Orthorhombic SrPd2As3P from first principles

This crystal was derived from SrPd2P4 (I4/mmm) by replacing 75% of the P by As in an ordered pattern.

The geometry is from r2SCAN (500 eV cutoff) under symmetry constraints. Values from PBEsol and the machine-learned potential MACE-MPA-0 follow a separate relaxation.

Computing times, on virtual CPUs of a shared AMD EPYC server
Method | k-points | One run
r2SCAN | 9×9×9 | 2.6 min on 1 CPU
PBEsol | 9×9×9 | 1.7 min on 1 CPU
MACE-MPA-0 | n/a | under 1 s on 1 CPU
One run is the wall time to compute the 7-atom cell from scratch, at fixed geometry with those k-points, plus any analysis of its bands, orbitals and charges, which differs between methods.

A machine-learned potential finds that this structure, once disturbed, distorts and gains at least 5 meV per atom. The formation energy's elemental references include orthorhombic P. The density of states is a broadened average over interpolated bands, and can be 20% or more from the value at the Fermi level itself.

The crystal is orthorhombic (Imm2). Its primitive cell in extended XYZ format, in Å:
7
Lattice="-3.7087 3.6583 2.8602 3.7087 -3.6583 2.8602 3.7087 3.6583 -2.8602" pbc="T T T"
As 2.03 3.602 0
As 1.679 -0.057 2.86
As 0 1.689 2.86
P 3.709 1.981 0
Sr 0 7.193 0
Pd 0 3.771 1.451
Pd 3.709 0.113 1.409

Property | r2SCAN | PBEsol | MACE-MPA-0
Formation energy (eV/atom) | −0.536 | −0.474 | −0.480
Volume per atom (Å³) | 22.18 | 21.74 | 22.88
Bulk modulus (GPa) | 81 | 84 | n/a
Density of states within 0.4 eV of E_F (states/eV per atom) | 0.27 | 0.32 | n/a
Shear modulus (GPa) | 22 | 18 | n/a
Debye temperature from elasticity (K) | 229 | 210 | n/a

It has no band gap in r2SCAN, and the states at the Fermi level are mainly As p and Pd d.

At 0 K, PBEsol finds no imaginary vibration at the zone centre, though MACE-MPA-0 finds it unstable against strain.